Orthorhombic CrIn2SbO8 from first principles

CrIn2SbO8 was derived from MoIn2SbO8 (Cmmm) by replacing Mo by Cr.

Structure relaxed by r2SCAN in our DFT code. Relaxed separately: the hybrid HSE06 (our DFT code) and PBEsol (our DFT code).

Computing times, on virtual CPUs of a shared AMD EPYC server
Method | k-points | One run
r2SCAN (our DFT code) | 7×7×5 | 2.7 min on 1 CPU
PBEsol (our DFT code) | 7×7×5 | 87 s on 1 CPU
r2SCAN-L (VASP) | 7×7×5 | not given
r2SCAN (our DFT code, second run) | 7×7×5 | 75 s on 1 CPU
HSE06 (our DFT code) | 7×7×5 | 3.7 min on 8 CPUs
M06-SX (VASP) | 4×4×3 | not given
PBEsol+DMFT (w2dynamics) | 8×8×6 | not given
One run is the wall time to compute the 12-atom cell from scratch, at fixed geometry with those k-points, plus any analysis of its bands, orbitals and charges, which differs between methods. DMFT's k-points and times are for primitive cells, which can have fewer atoms, and one run covers its bands and all the iterations of its loop.

Spin-orbit coupling is left out of the properties listed below, though the crystal holds Sb. Bulk CrIn2SbO8 was computed with parallel spins. At its relaxed geometry under PBEsol, the lower of two antiparallel starts ends within 15 meV per magnetic atom, so the true order is left open.

Band gap (eV): r2SCAN gives 0.40, HSE06 gives 1.58, PBEsol gives 0.38
Formation energy (eV/atom): r2SCAN gives −1.700, HSE06 gives −1.442, PBEsol gives −1.550
Spin moment per atom (μB): r2SCAN gives 0.08, HSE06 gives 0.08, PBEsol gives 0.08
Volume per atom (Å³): r2SCAN gives 11.66, HSE06 gives 11.56, PBEsol gives 11.68
Bulk modulus (GPa): PBEsol gives 186
Harmonic-mean electron mass (m_e): r2SCAN gives 1.095, HSE06 gives 1.297, PBEsol gives 1.031

In r2SCAN the valence edge is mainly O p; the conduction edge is mainly Cr d. Dynamical mean-field theory (PBEsol+DMFT in w2dynamics; U = 5.7 eV and J = 0.7 eV on Cr d; a static U of 8 eV on O p and 2 eV on Sb p) describes the paramagnet at 600 K. Such results depend on U and J, and a gap is typically 0.6 eV off. The paramagnet is an insulator, whose states are 73% Cr d just below the gap and 63% just above. It has a gap of about 0.3 eV and unscreened d moments of up to 1.1 μB.

At 0 K, r2SCAN finds no imaginary vibration at the zone centre.

The crystal is orthorhombic, Cmmm (No. 65), with a = 6.587 Å, b = 6.791 Å, c = 6.253 Å. Its sites are O 4g (0.229, 0, 0), 4h (0.207, 0, 1/2), 8n (0, 0.319, 0.241); Cr 2b (0, 1/2, 0); In 4k (0, 0, 0.245); Sb 2c (0, 1/2, 1/2). Cr has 6 O at 1.78 to 1.95 Å; In has 6 O at 2.10 to 2.17 Å; Sb has 6 O at 1.93 to 2.03 Å.